Relaxed structures: SnO2

A uniaxial stress strained SnO2 along [110]. Positive strain is tensile. The atoms and the rest of the lattice relaxed, so that the only stress is the imposed one.

SnO2 (Fd-3m), relaxed in HSE06 (VASP):
{"group": "Fd-3m", "origin": 2, "cell": {"a": 8.931}, "sites": [["O", "32e", 0.0172, 0.0172, 0.7328], ["Sn", "16d", 0, 0, 0.5]]}

SnO2 (Fd-3m), relaxed in BLYP (SIESTA):
{"group": "Fd-3m", "origin": 2, "cell": {"a": 9.256}, "sites": [["O", "32e", 0.016, 0.016, 0.234], ["Sn", "16c", 0, 0, 0]]}

SnO2 (Fd-3m), -1.2% uniaxial strain along [110], relaxed in HSE06 (VASP):
{"group": "Imma", "cell": {"a": 6.24, "b": 6.315, "c": 8.983}, "sites": [["O", "8h", 0, 0.0331, 0.268], ["O", "8i", 0.2177, 0.25, 0.482], ["Sn", "4b", 0, 0, 0.5], ["Sn", "4c", 0.25, 0.25, 0.25]]}

SnO2 (Fd-3m), -1.2% uniaxial strain along [110], relaxed in PBEsol (Quantum ESPRESSO):
{"group": "Imma", "cell": {"a": 6.259, "b": 6.334, "c": 9.008}, "sites": [["O", "8h", 0, 0.0299, 0.2664], ["O", "8i", 0.2209, 0.25, 0.4836], ["Sn", "4b", 0, 0, 0.5], ["Sn", "4c", 0.25, 0.25, 0.25]]}

SnO2 (Fd-3m), -1.2% uniaxial strain along [110], relaxed in r2SCAN (VASP):
{"group": "Imma", "cell": {"a": 6.248, "b": 6.325, "c": 8.994}, "sites": [["O", "8h", 0, 0.0315, 0.2672], ["O", "8i", 0.2194, 0.25, 0.4829], ["Sn", "4b", 0, 0, 0.5], ["Sn", "4c", 0.25, 0.25, 0.25]]}

SnO2 (Fd-3m), -1.2% uniaxial strain along [110], relaxed in BLYP (SIESTA):
{"group": "Imma", "cell": {"a": 6.467, "b": 6.544, "c": 9.305}, "sites": [["O", "8h", 0, 0.0308, 0.2667], ["O", "8i", 0.2202, 0.25, 0.4833], ["Sn", "4b", 0, 0, 0.5], ["Sn", "4c", 0.25, 0.25, 0.25]]}

SnO2 (Fd-3m), -2.4% uniaxial strain along [110], relaxed in HSE06 (VASP):
{"group": "Imma", "cell": {"a": 6.164, "b": 6.314, "c": 9.032}, "sites": [["O", "8h", 0, 0.0318, 0.2689], ["O", "8i", 0.2198, 0.25, 0.4813], ["Sn", "4b", 0, 0, 0.5], ["Sn", "4c", 0.25, 0.25, 0.25]]}

SnO2 (Fd-3m), -2.4% uniaxial strain along [110], relaxed in PBEsol (Quantum ESPRESSO):
{"group": "Imma", "cell": {"a": 6.183, "b": 6.335, "c": 9.058}, "sites": [["O", "8h", 0, 0.0285, 0.2673], ["O", "8i", 0.2231, 0.25, 0.4828], ["Sn", "4b", 0, 0, 0.5], ["Sn", "4c", 0.25, 0.25, 0.25]]}

SnO2 (Fd-3m), -2.4% uniaxial strain along [110], relaxed in r2SCAN (VASP):
{"group": "Imma", "cell": {"a": 6.172, "b": 6.324, "c": 9.044}, "sites": [["O", "8h", 0, 0.0301, 0.2681], ["O", "8i", 0.2216, 0.25, 0.4821], ["Sn", "4b", 0, 0, 0.5], ["Sn", "4c", 0.25, 0.25, 0.25]]}

SnO2 (Fd-3m), -2.4% uniaxial strain along [110], relaxed in BLYP (SIESTA):
{"group": "Imma", "cell": {"a": 6.389, "b": 6.542, "c": 9.354}, "sites": [["O", "8h", 0, 0.0297, 0.2675], ["O", "8i", 0.2223, 0.25, 0.4825], ["Sn", "4b", 0, 0, 0.5], ["Sn", "4c", 0.25, 0.25, 0.25]]}

SnO2 (Fd-3m), -3.6% uniaxial strain along [110], relaxed in HSE06 (VASP):
{"group": "Imma", "cell": {"a": 6.088, "b": 6.314, "c": 9.081}, "sites": [["O", "8h", 0, 0.0304, 0.2698], ["O", "8i", 0.222, 0.25, 0.4805], ["Sn", "4b", 0, 0, 0.5], ["Sn", "4c", 0.25, 0.25, 0.25]]}

SnO2 (Fd-3m), -3.6% uniaxial strain along [110], relaxed in PBEsol (Quantum ESPRESSO):
{"group": "Imma", "cell": {"a": 6.107, "b": 6.335, "c": 9.108}, "sites": [["O", "8h", 0, 0.0271, 0.2682], ["O", "8i", 0.2254, 0.25, 0.4819], ["Sn", "4b", 0, 0, 0.5], ["Sn", "4c", 0.25, 0.25, 0.25]]}

SnO2 (Fd-3m), -3.6% uniaxial strain along [110], relaxed in r2SCAN (VASP):
{"group": "Imma", "cell": {"a": 6.097, "b": 6.324, "c": 9.092}, "sites": [["O", "8h", 0, 0.0287, 0.269], ["O", "8i", 0.2238, 0.25, 0.4813], ["Sn", "4b", 0, 0, 0.5], ["Sn", "4c", 0.25, 0.25, 0.25]]}

SnO2 (Fd-3m), -3.6% uniaxial strain along [110], relaxed in BLYP (SIESTA):
{"group": "Imma", "cell": {"a": 6.31, "b": 6.542, "c": 9.405}, "sites": [["O", "8h", 0, 0.0285, 0.2683], ["O", "8i", 0.2245, 0.25, 0.4817], ["Sn", "4b", 0, 0, 0.5], ["Sn", "4c", 0.25, 0.25, 0.25]]}

SnO2 (Fd-3m), -3.6% uniaxial strain along [110], other dimensions held, relaxed in HSE06 (VASP):
{"group": "Imma", "cell": {"a": 6.088, "b": 6.315, "c": 8.931}, "sites": [["O", "8h", 0, 0.0305, 0.2675], ["O", "8i", 0.2219, 0.25, 0.4827], ["Sn", "4b", 0, 0, 0.5], ["Sn", "4c", 0.25, 0.25, 0.25]]}

SnO2 (Fd-3m), -3.6% uniaxial strain along [110], other dimensions held, relaxed in PBEsol (Quantum ESPRESSO):
{"group": "Imma", "cell": {"a": 6.107, "b": 6.335, "c": 8.958}, "sites": [["O", "8h", 0, 0.0271, 0.2659], ["O", "8i", 0.2253, 0.25, 0.4842], ["Sn", "4b", 0, 0, 0.5], ["Sn", "4c", 0.25, 0.25, 0.25]]}

SnO2 (Fd-3m), -3.6% uniaxial strain along [110], other dimensions held, relaxed in r2SCAN (VASP):
{"group": "Imma", "cell": {"a": 6.097, "b": 6.324, "c": 8.944}, "sites": [["O", "8h", 0, 0.0287, 0.2667], ["O", "8i", 0.2237, 0.25, 0.4835], ["Sn", "4b", 0, 0, 0.5], ["Sn", "4c", 0.25, 0.25, 0.25]]}

SnO2 (Fd-3m), -3.6% uniaxial strain along [110], other dimensions held, relaxed in BLYP (SIESTA):
{"group": "Imma", "cell": {"a": 6.31, "b": 6.546, "c": 9.257}, "sites": [["O", "8h", 0, 0.0287, 0.2663], ["O", "8i", 0.2243, 0.25, 0.4838], ["Sn", "4b", 0, 0, 0.5], ["Sn", "4c", 0.25, 0.25, 0.25]]}
